Relaxed structures: CdZnTe2

In CdZnTe2, a fraction x of the Zn atoms was replaced by Mg. Every composition used one cell of 16 atoms with 4 of these sites, and the atoms and the lattice relaxed.

CdZnTe2 (P-4m2), relaxed in RPBE (SIESTA):
{"group": "P-4m2", "cell": {"a": 4.604, "c": 6.571}, "sites": [["Cd", "1b", 0.5, 0.5, 0], ["Te", "2g", 0, 0.5, 0.268], ["Zn", "1d", 0, 0, 0.5]]}

Cd4MgZn3Te8 (I-4m2), relaxed in RPBE (SIESTA):
{"group": "I-4m2", "cell": {"a": 9.268, "c": 13.156}, "sites": [["Cd", "8h", 0.2493, 0.2507, 0.75], ["Mg", "2b", 0, 0, 0.5], ["Te", "8i", 0, 0.2504, 0.8842], ["Te", "8i", 0, 0.2561, 0.3809], ["Zn", "2a", 0, 0, 0], ["Zn", "4f", 0, 0.5, 0.0003]]}

Cd2MgZnTe4 (P-42m), relaxed in RPBE (SIESTA):
{"group": "P-42m", "cell": {"a": 6.6, "c": 6.593}, "sites": [["Cd", "2e", 0, 0.5, 0], ["Mg", "1c", 0, 0, 0.5], ["Te", "4n", 0.2565, 0.2565, 0.2624], ["Zn", "1b", 0.5, 0.5, 0.5]]}

Cd4Mg3ZnTe8 (I-4m2), relaxed in RPBE (SIESTA):
{"group": "I-4m2", "cell": {"a": 9.386, "c": 13.255}, "sites": [["Cd", "8g", 0.2497, 0.2497, 0.5], ["Mg", "2d", 0, 0.5, 0.75], ["Mg", "4e", 0, 0, 0.2502], ["Te", "8i", 0, 0.2501, 0.8718], ["Te", "8i", 0, 0.2564, 0.369], ["Zn", "2c", 0, 0.5, 0.25]]}

CdMgTe2 (P-4m2), relaxed in RPBE (SIESTA):
{"group": "P-4m2", "cell": {"a": 4.724, "c": 6.647}, "sites": [["Cd", "1b", 0.5, 0.5, 0], ["Mg", "1d", 0, 0, 0.5], ["Te", "2g", 0, 0.5, 0.2561]]}
